Relaxed structures: EuLaI4

In EuLaI4, one I atom in 16 (site 2 of 2) was replaced by S, Cl or Te. All runs used one cell of 24 atoms, in which the atoms and the lattice relaxed.

S substituting for I (site 2 of 2) in EuLaI4 (C2/c), 1 in 16, spin-polarized, relaxed in PBEsol:
24
Lattice="0.755 -7.2698 6.0327 0.8492 7.1943 5.9292 -9.9577 -0.0662 0.1418" pbc="T T T"
I -7.804 -1.061 1.511
La -1.126 0.019 1.493
S -3.904 -0.605 1.63
Eu -5.71 1.623 1.559
I -2.825 2.686 2.626
I -1.27 -2.635 3.504
La -3.21 -0.09 4.389
I -0.034 0.802 4.429
Eu -8.126 -2.077 4.594
I -6.322 0.842 4.624
Eu -3.212 5.44 4.977
I -0.062 4.591 5.397
I -5.037 -2.692 5.481
I -3.406 2.548 6.613
I -8.231 -4.807 6.698
I -2.156 -0.956 7.444
Eu -0.326 1.846 7.45
La -5.258 -0.113 7.516
I -8.385 -1.069 7.662
I -7.18 2.424 8.515
I -5.386 -2.694 9.58
I -4.229 0.848 10.414
I -0.476 0.883 10.528
La -7.322 -0.183 10.579

Cl substituting for I (site 2 of 2) in EuLaI4 (C2/c), 1 in 16, spin-polarized, relaxed in PBEsol:
24
Lattice="0.724 -7.2437 6.0084 0.8093 7.1983 5.9421 -9.9747 -0.0596 0.2031" pbc="T T T"
La -1.053 -0.008 1.525
I -7.805 -1.026 1.573
Cl -3.956 -0.666 1.594
I -2.899 2.609 2.554
I -1.332 -2.622 3.524
I -0.056 0.845 4.446
La -3.202 -0.049 4.486
I -6.323 0.839 4.65
Eu -8.182 -2.03 4.657
Eu -3.191 5.346 4.741
I -0.076 4.585 5.435
I -5.079 -2.673 5.518
I -3.427 2.597 6.624
I -8.33 -4.743 6.756
I -2.194 -0.944 7.484
Eu -0.338 1.858 7.486
Eu -5.19 -5.464 7.613
La -5.311 -0.077 7.563
I -8.433 -1.023 7.72
I -7.223 2.483 8.589
I -5.474 -2.688 9.608
I -4.281 0.832 10.492
La -7.396 -0.128 10.633
I -0.545 0.887 10.575

Te substituting for I (site 2 of 2) in EuLaI4 (C2/c), 1 in 16, spin-polarized, relaxed in PBEsol:
24
Lattice="0.8089 -7.2472 6.0466 0.828 7.2308 6.0243 -10.0291 -0.0136 0.1254" pbc="T T T"
I -7.958 -0.925 1.537
La -1.105 0.029 1.51
Te -4.154 -0.866 1.645
I -2.911 2.655 2.608
I -1.199 -2.604 3.567
La -3.183 -0.056 4.52
I -0.019 0.866 4.475
Eu -8.131 -1.963 4.617
I -6.32 0.898 4.698
Eu -3.175 5.372 4.699
I -0.036 4.636 5.485
I -5.052 -2.629 5.603
I -3.359 2.565 6.617
I -8.313 -4.681 6.673
I -2.122 -0.911 7.533
Eu -0.268 1.925 7.538
Eu -5.128 -5.435 7.629
La -5.253 -0.013 7.613
I -8.396 -0.939 7.717
I -7.175 2.555 8.6
I -5.432 -2.611 9.667
I -4.227 0.913 10.524
I -0.444 0.914 10.618
La -7.348 -0.053 10.663
